Relaxed structures: TaSiC2

One point defect at a time was put into TaSiC2: Ta-on-Si antisite; Ta vacancy. The perfect cell has 28 atoms. Its lattice was held, and the atoms relaxed.

A neutral Ta-on-Si antisite in TaSiC2 (R3m), 28-atom cell, relaxed in r2SCAN (VASP):
{"group": "R3", "cell": {"a": 8.474, "c": 16.592}, "sites": [["C", "3a", 0, 0, 0.5069], ["C", "3a", 0, 0, 0.9907], ["C", "9b", 0.0449, 0.8082, 0.176], ["C", "9b", 0.0525, 0.7911, 0.6598], ["C", "9b", 0.1393, 0.4316, 0.992], ["C", "9b", 0.1424, 0.425, 0.5093], ["Si", "9b", 0.0397, 0.8084, 0.2917], ["Si", "9b", 0.143, 0.4334, 0.626], ["Ta", "3a", 0, 0, 0.1217], ["Ta", "3a", 0, 0, 0.6323], ["Ta", "9b", 0.0495, 0.8146, 0.7883], ["Ta", "9b", 0.1435, 0.4257, 0.1229]]}

A neutral Ta-on-Si antisite in TaSiC2 (R3m), 28-atom cell, relaxed in PBEsol (VASP):
{"group": "R3", "cell": {"a": 8.439, "c": 16.576}, "sites": [["C", "3a", 0, 0, 0.5075], ["C", "3a", 0, 0, 0.9912], ["C", "9b", 0.0446, 0.808, 0.1758], ["C", "9b", 0.0527, 0.7912, 0.66], ["C", "9b", 0.1393, 0.4319, 0.9923], ["C", "9b", 0.142, 0.425, 0.5093], ["Si", "9b", 0.0398, 0.8085, 0.2918], ["Si", "9b", 0.1423, 0.4334, 0.626], ["Ta", "3a", 0, 0, 0.1212], ["Ta", "3a", 0, 0, 0.6326], ["Ta", "9b", 0.0491, 0.8144, 0.788], ["Ta", "9b", 0.1439, 0.4261, 0.1225]]}

A neutral Ta vacancy in TaSiC2 (R3m), 28-atom cell, relaxed in r2SCAN (VASP):
{"group": "R3", "cell": {"a": 8.474, "c": 16.592}, "sites": [["C", "3a", 0, 0, 0.2717], ["C", "3a", 0, 0, 0.7955], ["C", "9b", 0.0474, 0.7985, 0.4628], ["C", "9b", 0.0499, 0.8095, 0.9458], ["C", "9b", 0.136, 0.4276, 0.7934], ["C", "9b", 0.144, 0.4286, 0.2789], ["Si", "3a", 0, 0, 0.9121], ["Si", "9b", 0.0474, 0.8097, 0.576], ["Si", "9b", 0.1456, 0.435, 0.9125], ["Ta", "9b", 0.0447, 0.8043, 0.0751], ["Ta", "9b", 0.1455, 0.4241, 0.4096]]}
